Crystal record: KNa2TlCl4 (P2/m)

The starting structure is a calculated one from the Alexandria database (agm004782086).

Method
The geometry is from HSE06 (our DFT code, 420 eV cutoff) under symmetry constraints. Single-point runs followed with SCAN (VASP). Values from r2SCAN (our DFT code) and the machine-learned potential PET-OMat-S+D3(BJ) follow a separate relaxation.

Computing times, on virtual CPUs of a shared AMD EPYC server
Method | k-points | One run
HSE06 (our DFT code) | 4×6×3 | 64 s on 2 CPUs
r2SCAN (our DFT code) | 4×6×3 | 46 s on 1 CPU
SCAN (VASP) | 4×6×3 | not given
TASK (VASP) | 4×6×3 | not given
HSE03 (our DFT code) | 2×4×2 | 43 s on 1 CPU
HSE06+BSE (VASP) | 4×6×3 | not given
PET-OMat-S+D3(BJ) | n/a | under 1 s on 1 CPU
One run is the wall time to compute the 8-atom cell from scratch, at fixed geometry with those k-points, plus any analysis of its bands, orbitals and charges, which differs between methods. Semilocal runs correct the energies, forces and stresses of HSE03 (our DFT code) for a coarse k-mesh, and a single run's time leaves them out. The time of a method with +BSE in its name includes its semilocal bands and screening, but not the run whose gap it borrows.

Spin-orbit coupling is left out of the properties listed below, though the crystal holds Tl.

Structure
{"space_group": "P2/m (No. 10)", "abc_angstrom": [7.342, 4.234, 7.521], "angles": [90, 108.93, 90], "sites": [["Na", "1f", 0, 0.5, 0.5], ["Na", "1g", 0.5, 0, 0.5], ["Cl", "2m", 0.2344, 0, 0.7154], ["Cl", "2n", 0.2561, 0.5, 0.28], ["K", "1a", 0, 0, 0], ["Tl", "1e", 0.5, 0.5, 0]]}

K has 6 Cl at 3.14 to 3.15 Å; Na has 6 Cl at 2.87 to 2.92 Å; Tl has 6 Cl at 3.18 to 3.19 Å.

Properties
Band gap (eV): HSE06 gives 4.66, r2SCAN gives 4.02, SCAN gives 4.04
Formation energy (eV/atom): HSE06 gives −1.740, r2SCAN gives −1.881, PET-OMat-S+D3(BJ) gives −1.881
Volume per atom (Å³): HSE06 gives 27.65, r2SCAN gives 26.86, PET-OMat-S+D3(BJ) gives 26.50
Bulk modulus (GPa): PET-OMat-S+D3(BJ) gives 23
Harmonic-mean electron mass (m_e): r2SCAN gives 0.785, SCAN gives 0.818
Harmonic-mean hole mass (m_e): r2SCAN gives 1.40, SCAN gives 1.47

In HSE06 the gap is indirect. Excitons were added by the Bethe-Salpeter equation (HSE06+BSE, in VASP), on PBEsol bands moved rigidly to the gap of HSE06. In tests, such excitons' binding energies lay up to 35% above those of published calculations. The ions are held still. In a polar crystal their screening weakens the real binding, at times severalfold if it is well under 1 eV. The equation's k-mesh and limited bands can put its refractive index 5% off, or 10% near the absorption edge. HSE06's gap is often 1 to 3 eV too narrow in a wide-gap crystal, and about 1 eV in a thin film, which puts the excitons too low by as much, and an index up to 15% too high. In HSE06+BSE, the lowest direct exciton's binding energy is 1.00 eV, the lowest bright exciton's energy is 3.88 eV and the mean refractive index at 589 nm is 1.98. The binding energy counts from the smallest direct gap, and that exciton is bright.

Stability
At 0 K, HSE06 finds no imaginary vibration at the zone centre.